Ta8C5 (R-3m)

Ta8C5 was derived from Hf8C5 (R-3m; itself made from Ti8C5 by substitution) by replacing Hf by Ta.

Method
The geometry is from PBEsol (420 eV cutoff) under symmetry constraints. Values from the machine-learned potential MACE-MPA-0 follow a separate relaxation.

Computing times, on virtual CPUs of a shared Intel Xeon (Granite Rapids) server
Method | k-points | One run
PBEsol | 6×6×6 | 83 s on 1 CPU
r2SCAN | 6×6×6 | 34 s on 1 CPU
MACE-MPA-0 | n/a | under 1 s on 1 CPU
One run is the wall time to compute the 13-atom cell from scratch, at fixed geometry with those k-points, plus any analysis of its bands, orbitals and charges, which differs between methods.

The density of states is a broadened average over interpolated bands, and can be 20% or more from the value at the Fermi level itself. The formation energy's elemental references include diamond-cubic C.

Properties
Property | PBEsol | MACE-MPA-0
Formation energy (eV/atom) | −0.627 | −0.606
Volume per atom (Å³) | 12.88 | 13.00
Bulk modulus (GPa) | n/a | 275
Density of states within 0.4 eV of E_F (states/eV per atom) | 0.41 | n/a

It has no band gap in PBEsol, and the states at the Fermi level are mainly Ta d.

Stability
At 0 K, MACE-MPA-0 finds no imaginary vibration at the zone centre.

Structure
{"space_group": "R-3m (No. 166, hexagonal axes)", "abc_angstrom": [6.195, 6.195, 15.114], "angles": [90, 90, 120], "sites": [["C", "9d", 0, 0.5, 0.5], ["C", "3b", 0, 0, 0.5], ["C", "3a", 0, 0, 0], ["Ta", "18h", 0.1649, 0.3297, 0.085], ["Ta", "6c", 0, 0, 0.2487]]}